Relaxed structures: SnNb2O6

In SnNb2O6, every Nb atom was replaced by V, Sb or Ta. Each began in the structure of SnNb2O6, and the atoms and the lattice relaxed within its symmetry.

SnNb2O6 (C2/c), relaxed in LDA (VASP):
{"group": "C2/c", "cell": {"a": 16.948, "b": 4.836, "c": 5.491, "beta": 90.91}, "sites": [["Nb", "8f", 0.1694, 0.2392, 0.6717], ["O", "8f", 0.0724, 0.0762, 0.5877], ["O", "8f", 0.1418, 0.4618, 0.9292], ["O", "8f", 0.2199, 0.0631, 0.3513], ["Sn", "4e", 0, 0.2375, 0.25]]}

SnNb2O6 (C2/c), relaxed in r2SCAN+rVV10 (VASP):
{"group": "C2/c", "cell": {"a": 17.089, "b": 4.878, "c": 5.55, "beta": 90.97}, "sites": [["Nb", "8f", 0.1695, 0.24, 0.6761], ["O", "8f", 0.0725, 0.0796, 0.5923], ["O", "8f", 0.1428, 0.457, 0.9332], ["O", "8f", 0.2191, 0.0638, 0.3501], ["Sn", "4e", 0, 0.2334, 0.25]]}

SnNb2O6 (C2/c), relaxed in mBEEF (VASP):
{"group": "C2/c", "cell": {"a": 17.187, "b": 4.889, "c": 5.653, "beta": 92.37}, "sites": [["Nb", "8f", 0.1704, 0.2425, 0.6783], ["O", "8f", 0.0738, 0.0832, 0.5944], ["O", "8f", 0.144, 0.4649, 0.9177], ["O", "8f", 0.2194, 0.0534, 0.3511], ["Sn", "4e", 0, 0.2219, 0.25]]}

SnV2O6 (C2/c), relaxed in PBEsol (GPAW):
{"group": "C2/c", "cell": {"a": 16.173, "b": 4.598, "c": 5.446, "beta": 93.41}, "sites": [["O", "8f", 0.0755, 0.0816, 0.5899], ["O", "8f", 0.1414, 0.4687, 0.899], ["O", "8f", 0.2204, 0.0463, 0.3534], ["Sn", "4e", 0, 0.246, 0.25], ["V", "8f", 0.1722, 0.2408, 0.6818]]}

SnSb2O6 (C2/c), relaxed in PBEsol (GPAW):
{"group": "C2/c", "cell": {"a": 17.123, "b": 4.857, "c": 5.513, "beta": 90.81}, "sites": [["O", "8f", 0.0715, 0.0815, 0.5871], ["O", "8f", 0.1375, 0.4318, 0.9502], ["O", "8f", 0.219, 0.0734, 0.3521], ["Sb", "8f", 0.1693, 0.2554, 0.6547], ["Sn", "4e", 0, 0.2364, 0.25]]}

SnSb2O6 (C2/c), relaxed in LDA (VASP):
{"group": "C2/c", "cell": {"a": 17.021, "b": 4.833, "c": 5.462, "beta": 90.48}, "sites": [["O", "8f", 0.0706, 0.0798, 0.5848], ["O", "8f", 0.1373, 0.427, 0.9595], ["O", "8f", 0.2188, 0.0755, 0.3513], ["Sb", "8f", 0.1689, 0.2529, 0.6584], ["Sn", "4e", 0, 0.2401, 0.25]]}

SnSb2O6 (C2/c), relaxed in r2SCAN+rVV10 (VASP):
{"group": "C2/c", "cell": {"a": 17.131, "b": 4.838, "c": 5.486, "beta": 90.57}, "sites": [["O", "8f", 0.0716, 0.0816, 0.5888], ["O", "8f", 0.1399, 0.4282, 0.9562], ["O", "8f", 0.2187, 0.0759, 0.3506], ["Sb", "8f", 0.1696, 0.2532, 0.6567], ["Sn", "4e", 0, 0.238, 0.25]]}

SnSb2O6 (C2/c), relaxed in mBEEF (VASP):
{"group": "C2/c", "cell": {"a": 17.246, "b": 4.867, "c": 5.543, "beta": 91.36}, "sites": [["O", "8f", 0.0729, 0.0816, 0.5885], ["O", "8f", 0.1397, 0.4381, 0.9399], ["O", "8f", 0.2193, 0.0707, 0.3533], ["Sb", "8f", 0.1703, 0.2563, 0.6501], ["Sn", "4e", 0, 0.2287, 0.25]]}

SnTa2O6 (C2/c), relaxed in r2SCAN (VASP):
{"group": "C2/c", "cell": {"a": 17.288, "b": 4.877, "c": 5.563, "beta": 91.37}, "sites": [["O", "8f", 0.0728, 0.0798, 0.5945], ["O", "8f", 0.1441, 0.4591, 0.9286], ["O", "8f", 0.2188, 0.0623, 0.3517], ["Sn", "4e", 0, 0.2301, 0.25], ["Ta", "8f", 0.1699, 0.2434, 0.6631]]}

SnTa2O6 (C2/c), relaxed in PBEsol (GPAW):
{"group": "C2/c", "cell": {"a": 17.218, "b": 4.865, "c": 5.549, "beta": 91.4}, "sites": [["O", "8f", 0.0725, 0.0778, 0.5914], ["O", "8f", 0.143, 0.4614, 0.9257], ["O", "8f", 0.2193, 0.0617, 0.3518], ["Sn", "4e", 0, 0.2331, 0.25], ["Ta", "8f", 0.1698, 0.2427, 0.6611]]}

SnV2O6 (C2/c), held on the lattice of SnNb2O6, relaxed in r2SCAN (VASP):
{"group": "C2/c", "cell": {"a": 17.174, "b": 4.889, "c": 5.586, "beta": 91.4}, "sites": [["O", "8f", 0.0801, 0.0982, 0.6055], ["O", "8f", 0.1516, 0.4431, 0.908], ["O", "8f", 0.2181, 0.0544, 0.3492], ["Sn", "4e", 0, 0.2046, 0.25], ["V", "8f", 0.175, 0.2268, 0.694]]}

SnV2O6 (C2/c), held on the lattice of SnNb2O6, relaxed in PBEsol (GPAW):
{"group": "C2/c", "cell": {"a": 17.054, "b": 4.86, "c": 5.559, "beta": 91.48}, "sites": [["O", "8f", 0.0795, 0.1, 0.6031], ["O", "8f", 0.1512, 0.4476, 0.9093], ["O", "8f", 0.2186, 0.0518, 0.3479], ["Sn", "4e", 0, 0.2049, 0.25], ["V", "8f", 0.175, 0.2322, 0.6933]]}
